Relaxed structures: K2PO3F

In K2PO3F, a fraction x of the K atoms was replaced by Cs. Every composition used one cell of 28 atoms with 8 of these sites, and the atoms and the lattice relaxed.

CsK3P2O6F2 (Pmn21), relaxed in PBEsol (VASP):
{"group": "Pmn2_1", "cell": {"a": 5.991, "b": 7.721, "c": 10.724}, "sites": [["Cs", "2a", 0, 0.2316, 0.7822], ["F", "2a", 0, 0.2662, 0.0667], ["F", "2a", 0, 0.8048, 0.3775], ["K", "2a", 0, 0.4394, 0.409], ["K", "2a", 0, 0.7352, 0.7302], ["K", "2a", 0, 0.9127, 0.0662], ["O", "2a", 0, 0.5453, 0.9484], ["O", "2a", 0, 0.9967, 0.5663], ["O", "4b", 0.2138, 0.0818, 0.3695], ["O", "4b", 0.214, 0.5149, 0.1536], ["P", "2a", 0, 0.0103, 0.4251], ["P", "2a", 0, 0.4799, 0.0821]]}

CsKPO3F (Pnma), relaxed in PBEsol (VASP):
{"group": "Pnma", "cell": {"a": 7.921, "b": 6.123, "c": 10.436}, "sites": [["Cs", "4c", 0.1607, 0.25, 0.9149], ["F", "4c", 0.027, 0.25, 0.5614], ["K", "4c", 0.0073, 0.25, 0.2788], ["O", "4c", 0.2031, 0.75, 0.9411], ["O", "8d", 0.2325, 0.5402, 0.1531], ["P", "4c", 0.2341, 0.25, 0.5791]]}

Cs3KP2O6F2 (Pmn21), relaxed in PBEsol (VASP):
{"group": "Pmn2_1", "cell": {"a": 6.183, "b": 8.09, "c": 10.788}, "sites": [["Cs", "2a", 0, 0.2465, 0.7812], ["Cs", "2a", 0, 0.4254, 0.4186], ["Cs", "2a", 0, 0.9155, 0.0859], ["F", "2a", 0, 0.2774, 0.0597], ["F", "2a", 0, 0.7968, 0.3902], ["K", "2a", 0, 0.7489, 0.7294], ["O", "2a", 0, 0.0121, 0.5569], ["O", "2a", 0, 0.5521, 0.9549], ["O", "4b", 0.2075, 0.0554, 0.3534], ["O", "4b", 0.2081, 0.5053, 0.1576], ["P", "2a", 0, 0.4793, 0.0851], ["P", "2a", 0, 0.9992, 0.4162]]}

Cs2PO3F (Pnma), relaxed in r2SCAN (VASP):
{"group": "Pnma", "cell": {"a": 8.338, "b": 6.371, "c": 11.008}, "sites": [["Cs", "4c", 0.0025, 0.75, 0.7129], ["Cs", "4c", 0.1726, 0.25, 0.9164], ["F", "4c", 0.0499, 0.25, 0.5769], ["O", "4c", 0.2019, 0.75, 0.9517], ["O", "8d", 0.2152, 0.5501, 0.1514], ["P", "4c", 0.2484, 0.25, 0.5836]]}

Cs2PO3F (Pnma), relaxed in PBEsol (VASP):
{"group": "Pnma", "cell": {"a": 8.284, "b": 6.33, "c": 10.936}, "sites": [["Cs", "4c", 0.0007, 0.75, 0.7138], ["Cs", "4c", 0.1711, 0.25, 0.9179], ["F", "4c", 0.0466, 0.25, 0.5739], ["O", "4c", 0.1989, 0.75, 0.9504], ["O", "8d", 0.2174, 0.5471, 0.1528], ["P", "4c", 0.2473, 0.25, 0.5836]]}
